Relaxed structures: PbHgS2

In PbHgS2, every Hg atom was replaced by Zn or Cd. Each began in the structure of PbHgS2, and the atoms and the lattice relaxed within its symmetry.

PbCdS2 (R-3m), held on the lattice of PbHgS2, relaxed in PBEsol (VASP):
{"group": "R-3m", "cell": {"a": 4.048, "c": 19.352}, "sites": [["Cd", "3b", 0, 0, 0.5], ["Pb", "3a", 0, 0, 0], ["S", "6c", 0, 0, 0.2411]]}
